Relaxed structures: Ga2AlPAs2

In Ga2AlPAs2, every P atom was replaced by N or Sb. Each began in the structure of Ga2AlPAs2, and the atoms and the lattice relaxed within its symmetry.

Ga2AlNAs2 (Imm2), relaxed in PBE (VASP):
{"group": "Imm2", "cell": {"a": 3.743, "b": 3.833, "c": 15.649}, "sites": [["Al", "2b", 0, 0.5, 0.0266], ["As", "2a", 0, 0, 0.2391], ["As", "2a", 0, 0, 0.9311], ["Ga", "2b", 0, 0.5, 0.3345], ["Ga", "2b", 0, 0.5, 0.6413], ["N", "2a", 0, 0, 0.5774]]}

Ga2AlSbAs2 (Imm2), relaxed in PBE (VASP):
{"group": "Imm2", "cell": {"a": 4.18, "b": 4.186, "c": 17.689}, "sites": [["Al", "2b", 0, 0.5, 0.0084], ["As", "2a", 0, 0, 0.246], ["As", "2a", 0, 0, 0.5869], ["Ga", "2b", 0, 0.5, 0.3254], ["Ga", "2b", 0, 0.5, 0.6667], ["Sb", "2a", 0, 0, 0.9166]]}
